Relaxed structures: HfZrN2

One point defect at a time was put into HfZrN2: N vacancy; Zr vacancy; Hf vacancy. The perfect cell has 48 atoms. Its lattice was held, and the atoms relaxed.

A neutral N vacancy in HfZrN2 (P-6m2), 48-atom cell, relaxed in r2SCAN:
{"group": "R3", "cell": {"a": 10.961, "c": 16.378}, "sites": [["Hf", "9b", 0.0002, 0.1702, 0.6656], ["Hf", "9b", 0.0006, 0.1666, 0.9988], ["Hf", "9b", 0.0021, 0.6674, 0.3342], ["Hf", "9b", 0.1668, 0.0008, 0.3334], ["N", "3a", 0, 0, 0.0812], ["N", "3a", 0, 0, 0.2515], ["N", "3a", 0, 0, 0.416], ["N", "3a", 0, 0, 0.5899], ["N", "3a", 0, 0, 0.9144], ["N", "9b", 0.0001, 0.4992, 0.9182], ["N", "9b", 0.0033, 0.5015, 0.0821], ["N", "9b", 0.1662, 0.8328, 0.918], ["N", "9b", 0.1665, 0.3334, 0.5847], ["N", "9b", 0.1666, 0.8332, 0.0819], ["N", "9b", 0.1679, 0.8313, 0.7485], ["Zr", "9b", 0.0008, 0.332, 0.8324], ["Zr", "9b", 0.0008, 0.834, 0.1667], ["Zr", "9b", 0.1634, 0.667, 0.5002], ["Zr", "9b", 0.1666, 0.166, 0.5013]]}

A neutral N vacancy in HfZrN2 (P-6m2), 48-atom cell, relaxed in PBEsol:
{"group": "R3", "cell": {"a": 10.895, "c": 16.248}, "sites": [["Hf", "9b", 0.0002, 0.1704, 0.6652], ["Hf", "9b", 0.0006, 0.1664, 0.9988], ["Hf", "9b", 0.0018, 0.6674, 0.3341], ["Hf", "9b", 0.1667, 0.0008, 0.3334], ["N", "3a", 0, 0, 0.0816], ["N", "3a", 0, 0, 0.2511], ["N", "3a", 0, 0, 0.4162], ["N", "3a", 0, 0, 0.5896], ["N", "3a", 0, 0, 0.9138], ["N", "9b", 0.0001, 0.4998, 0.2511], ["N", "9b", 0.0002, 0.4993, 0.9178], ["N", "9b", 0.0021, 0.5009, 0.0824], ["N", "9b", 0.1663, 0.8327, 0.9178], ["N", "9b", 0.1666, 0.8333, 0.0822], ["N", "9b", 0.1673, 0.8319, 0.7488], ["Zr", "9b", 0.0008, 0.3322, 0.8325], ["Zr", "9b", 0.0008, 0.8341, 0.1666], ["Zr", "9b", 0.1632, 0.667, 0.5009], ["Zr", "9b", 0.1664, 0.1659, 0.5012]]}

A neutral Zr vacancy in HfZrN2 (P-6m2), 48-atom cell, relaxed in r2SCAN:
{"group": "R32", "cell": {"a": 10.961, "c": 16.378}, "sites": [["Hf", "9e", 0, 0.3306, 0.5], ["Hf", "9e", 0, 0.832, 0.5], ["Hf", "18f", 0.0001, 0.8368, 0.8355], ["N", "18f", 0.0001, 0.6707, 0.9158], ["N", "18f", 0.0001, 0.1676, 0.2495], ["N", "18f", 0.0002, 0.1654, 0.4178], ["N", "18f", 0.0004, 0.1734, 0.0871], ["Zr", "6c", 0, 0, 0.3329], ["Zr", "9d", 0, 0.5022, 0], ["Zr", "18f", 0.005, 0.4987, 0.6655]]}

A neutral Zr vacancy in HfZrN2 (P-6m2), 48-atom cell, relaxed in PBEsol:
{"group": "R32", "cell": {"a": 10.895, "c": 16.248}, "sites": [["Hf", "9e", 0, 0.3309, 0.5], ["Hf", "9e", 0, 0.8321, 0.5], ["Hf", "18f", 0.0004, 0.8363, 0.8355], ["N", "18f", 0.0001, 0.6697, 0.916], ["N", "18f", 0.0001, 0.1674, 0.2496], ["N", "18f", 0.0001, 0.1656, 0.4175], ["N", "18f", 0.0006, 0.1726, 0.0867], ["Zr", "6c", 0, 0, 0.3328], ["Zr", "9d", 0, 0.5019, 0], ["Zr", "18f", 0.0054, 0.4995, 0.6657]]}

A neutral Hf vacancy in HfZrN2 (P-6m2), 48-atom cell, relaxed in r2SCAN:
{"group": "R32", "cell": {"a": 10.961, "c": 16.378}, "sites": [["Hf", "6c", 0, 0, 0.1671], ["Hf", "9e", 0, 0.4974, 0.5], ["Hf", "18f", 0.0052, 0.5061, 0.1655], ["N", "18f", 0.0003, 0.3298, 0.4185], ["N", "18f", 0.0007, 0.8351, 0.915], ["N", "18f", 0.0007, 0.825, 0.5845], ["N", "18f", 0.0008, 0.8329, 0.7518], ["Zr", "9d", 0, 0.1678, 0], ["Zr", "9d", 0, 0.6698, 0], ["Zr", "18f", 0.0005, 0.1637, 0.3355]]}

A neutral Hf vacancy in HfZrN2 (P-6m2), 48-atom cell, relaxed in PBEsol:
{"group": "R32", "cell": {"a": 10.895, "c": 16.248}, "sites": [["Hf", "6c", 0, 0, 0.1672], ["Hf", "9e", 0, 0.4978, 0.5], ["Hf", "18f", 0.0054, 0.5058, 0.1657], ["N", "18f", 0.0003, 0.3306, 0.4181], ["N", "18f", 0.0005, 0.8349, 0.9153], ["N", "18f", 0.0007, 0.8331, 0.7514], ["N", "18f", 0.0007, 0.8262, 0.5846], ["Zr", "9d", 0, 0.1676, 0], ["Zr", "9d", 0, 0.6695, 0], ["Zr", "18f", 0.0007, 0.1644, 0.3356]]}
